Relaxed structures: CaGa2S4

In CaGa2S4, every Ca atom was replaced by Mg, Zn, Sr or Cd. Each began in the structure of CaGa2S4, and the atoms and the lattice relaxed within its symmetry.

ZnGa2S4 (Cccm), unstable to distortion according to a learned potential, relaxed in PBEsol (GPAW):
{"group": "Cccm", "cell": {"a": 6.02, "b": 9.675, "c": 9.25}, "sites": [["Ga", "8l", 0.0011, 0.2263, 0], ["S", "8k", 0.25, 0.25, 0.1867], ["S", "8l", 0.2134, 0.4302, 0.5], ["Zn", "4b", 0, 0.5, 0.25]]}

SrGa2S4 (Cccm), relaxed in PBEsol (GPAW):
{"group": "Cccm", "cell": {"a": 6.019, "b": 10.348, "c": 10.429}, "sites": [["Ga", "8l", 0.0015, 0.2361, 0], ["S", "8k", 0.25, 0.25, 0.1684], ["S", "8l", 0.2296, 0.4181, 0.5], ["Sr", "4b", 0, 0.5, 0.25]]}

SrGa2S4 (Cccm), held on the lattice of CaGa2S4, relaxed in PBEsol (GPAW):
{"group": "Cccm", "cell": {"a": 6.007, "b": 9.991, "c": 10.051}, "sites": [["Ga", "8l", 0.0018, 0.236, 0], ["S", "8k", 0.25, 0.25, 0.1737], ["S", "8l", 0.2328, 0.4231, 0.5], ["Sr", "4b", 0, 0.5, 0.25]]}
